Crystal record: Ba5Sb2OSe (P4/mmm)

The starting structure is a calculated one from the Alexandria database (agm005150326).

Method
VASP relaxed the cell in HSE06, with PBE PAW potentials (O, Se, Sb_GW, Ba_sv_GW), a 520 eV cutoff, Gaussian smearing of 0.02 eV, 25% exact exchange screened at 0.2 1/Å, and energies, forces and stresses corrected to twice the k-points along each axis by r2SCAN's change. A copy was also relaxed with r2SCAN (VASP) and the machine-learned potential MACE-MPA-0.

Computing times, on virtual CPUs of a shared AMD EPYC server
Method | k-points | One run
HSE06 (VASP) | 4×4×2 | not given
r2SCAN (VASP) | 5×5×2 | not given
TASK (GPAW) | 5×5×2 | 3.7 min on 6 CPUs
MVS (VASP) | 5×5×2 | not given
r2SCAN0 (VASP) | 3×3×1 | not given
MACE-MPA-0 | n/a | under 1 s on 1 CPU
One run is the wall time to compute the 9-atom cell from scratch, at fixed geometry with those k-points, plus any analysis of its bands, orbitals and charges, which differs between methods. Semilocal runs correct the energies, forces and stresses of HSE06 (VASP) for a coarse k-mesh, and a single run's time leaves them out.

Spin-orbit coupling is left out of the properties listed below, though the crystal holds Sb. The HSE06 k-mesh is coarse, which can put its gap about 0.05 eV off.

Properties
Property | HSE06 | r2SCAN | MACE-MPA-0
Band gap (eV) | 1.16 | 0.92 | n/a
Formation energy (eV/atom) | −1.781 | −1.883 | −1.600
Volume per atom (Å³) | 37.09 | 37.35 | 38.05
Bulk modulus (GPa) | n/a | n/a | 32
Harmonic-mean electron mass (m_e) | n/a | 0.267 | n/a
Harmonic-mean hole mass (m_e) | n/a | 0.28 | n/a

In HSE06 the gap is direct; the valence edge is mainly Sb p; the conduction edge is mainly Ba d. r2SCAN0 typically makes a semiconductor's gap 0.7 eV too wide. The hybrid r2SCAN0 in the program VASP disagrees on the band gap, giving 1.95 eV. TASK in the program GPAW disagrees on the band gap, giving 1.73 eV.

Stability
At 0 K, PBEsol in the program VASP finds it unstable, with imaginary vibration at the zone centre (down to 90i cm⁻¹).

Structure
The crystal is tetragonal, P4/mmm (No. 123), with a = 5.167 Å, c = 12.501 Å. Its sites are O 1d (1/2, 1/2, 1/2); Se 1c (1/2, 1/2, 0); Sb 2g (0, 0, 0.2928); Ba 1a (0, 0, 0), 2e (0, 1/2, 1/2), 2h (1/2, 1/2, 0.2506).